Relaxed structures: LuAuGe

Superlattices of LuAuGe and LuAuSn were built with (0001) interfaces. Each has n planes of Ge and then n of Sn, and n was varied. Each stands free: its atoms and lattice relaxed, so the two kinds of layer share one in-plane lattice. The two pure crystals are given unstrained, in the same structure.

LuAuGe (P63mc), relaxed in rev-vdW-DF2 (VASP):
{"group": "P6_3mc", "cell": {"a": 4.426, "c": 7.086}, "sites": [["Au", "2b", "1/3", "2/3", 0.6966], ["Ge", "2b", "1/3", "2/3", 0.2898], ["Lu", "2a", 0, 0, 0.4963]]}

LuAuGe (P63mc), relaxed in optB88-vdW (SIESTA):
{"group": "P6_3mc", "cell": {"a": 4.453, "c": 7.171}, "sites": [["Au", "2b", "1/3", "2/3", 0.6953], ["Ge", "2b", "1/3", "2/3", 0.2923], ["Lu", "2a", 0, 0, 0.4951]]}

Lu2Au2SnGe (P3m1), 1 + 1 superlattice, relaxed in rev-vdW-DF2 (VASP):
{"group": "P3m1", "cell": {"a": 4.539, "c": 7.188}, "sites": [["Au", "1a", 0, 0, 0.1958], ["Au", "1c", "2/3", "1/3", 0.677], ["Ge", "1c", "2/3", "1/3", 0.2901], ["Lu", "1b", "1/3", "2/3", 0.0157], ["Lu", "1b", "1/3", "2/3", 0.4991], ["Sn", "1a", 0, 0, 0.7877]]}

Lu2Au2SnGe (P3m1), 1 + 1 superlattice, relaxed in r2SCAN (VASP):
{"group": "P3m1", "cell": {"a": 4.521, "c": 7.255}, "sites": [["Au", "1a", 0, 0, 0.1934], ["Au", "1c", "2/3", "1/3", 0.6758], ["Ge", "1c", "2/3", "1/3", 0.2927], ["Lu", "1b", "1/3", "2/3", 0.0163], ["Lu", "1b", "1/3", "2/3", 0.4991], ["Sn", "1a", 0, 0, 0.7882]]}

Lu2Au2SnGe (P3m1), 1 + 1 superlattice, relaxed in optB88-vdW (SIESTA):
{"group": "P3m1", "cell": {"a": 4.569, "c": 7.285}, "sites": [["Au", "1a", 0, 0, 0.1958], ["Au", "1c", "2/3", "1/3", 0.675], ["Ge", "1c", "2/3", "1/3", 0.2913], ["Lu", "1b", "1/3", "2/3", 0.0152], ["Lu", "1b", "1/3", "2/3", 0.4985], ["Sn", "1a", 0, 0, 0.7895]]}

Lu2Au2SnGe (P3m1), 2 + 2 superlattice, relaxed in LDA (GPAW):
{"group": "P3m1", "cell": {"a": 4.456, "c": 14.097}, "sites": [["Au", "1a", 0, 0, 0.0953], ["Au", "1a", 0, 0, 0.592], ["Au", "1c", "2/3", "1/3", 0.3343], ["Au", "1c", "2/3", "1/3", 0.8526], ["Ge", "1a", 0, 0, 0.8997], ["Ge", "1c", "2/3", "1/3", 0.1412], ["Lu", "1b", "1/3", "2/3", 0.0026], ["Lu", "1b", "1/3", "2/3", 0.2443], ["Lu", "1b", "1/3", "2/3", 0.5036], ["Lu", "1b", "1/3", "2/3", 0.7621], ["Sn", "1a", 0, 0, 0.3896], ["Sn", "1c", "2/3", "1/3", 0.6481]]}

Lu2Au2SnGe (P3m1), 2 + 2 superlattice, relaxed in rev-vdW-DF2 (VASP):
{"group": "P3m1", "cell": {"a": 4.539, "c": 14.366}, "sites": [["Au", "1a", 0, 0, 0.0956], ["Au", "1a", 0, 0, 0.5914], ["Au", "1c", "2/3", "1/3", 0.3342], ["Au", "1c", "2/3", "1/3", 0.8523], ["Ge", "1a", 0, 0, 0.8996], ["Ge", "1c", "2/3", "1/3", 0.1408], ["Lu", "1b", "1/3", "2/3", 0.003], ["Lu", "1b", "1/3", "2/3", 0.2447], ["Lu", "1b", "1/3", "2/3", 0.5042], ["Lu", "1b", "1/3", "2/3", 0.7627], ["Sn", "1a", 0, 0, 0.3892], ["Sn", "1c", "2/3", "1/3", 0.6478]]}

Lu2Au2SnGe (P3m1), 2 + 2 superlattice, relaxed in optB88-vdW (SIESTA):
{"group": "P3m1", "cell": {"a": 4.568, "c": 14.563}, "sites": [["Au", "1a", 0, 0, 0.095], ["Au", "1a", 0, 0, 0.5909], ["Au", "1c", "2/3", "1/3", 0.3332], ["Au", "1c", "2/3", "1/3", 0.8525], ["Ge", "1a", 0, 0, 0.9007], ["Ge", "1c", "2/3", "1/3", 0.1415], ["Lu", "1b", "1/3", "2/3", 0.0022], ["Lu", "1b", "1/3", "2/3", 0.244], ["Lu", "1b", "1/3", "2/3", 0.5042], ["Lu", "1b", "1/3", "2/3", 0.7625], ["Sn", "1a", 0, 0, 0.3899], ["Sn", "1c", "2/3", "1/3", 0.6488]]}

LuAuSn (P63mc), relaxed in LDA (GPAW):
{"group": "P6_3mc", "cell": {"a": 4.55, "c": 7.16}, "sites": [["Au", "2b", "1/3", "2/3", 0.6814], ["Lu", "2a", 0, 0, 0.0141], ["Sn", "2b", "1/3", "2/3", 0.2872]]}

LuAuSn (P63mc), relaxed in rev-vdW-DF2 (VASP):
{"group": "P6_3mc", "cell": {"a": 4.634, "c": 7.296}, "sites": [["Au", "2b", "1/3", "2/3", 0.6804], ["Lu", "2a", 0, 0, 0.0156], ["Sn", "2b", "1/3", "2/3", 0.2867]]}

LuAuSn (P63mc), relaxed in r2SCAN (VASP):
{"group": "P6_3mc", "cell": {"a": 4.621, "c": 7.369}, "sites": [["Au", "2b", "1/3", "2/3", 0.6778], ["Lu", "2a", 0, 0, 0.0169], ["Sn", "2b", "1/3", "2/3", 0.288]]}

LuAuSn (P63mc), relaxed in optB88-vdW (SIESTA):
{"group": "P6_3mc", "cell": {"a": 4.669, "c": 7.393}, "sites": [["Au", "2b", "1/3", "2/3", 0.6794], ["Lu", "2a", 0, 0, 0.0156], ["Sn", "2b", "1/3", "2/3", 0.2877]]}
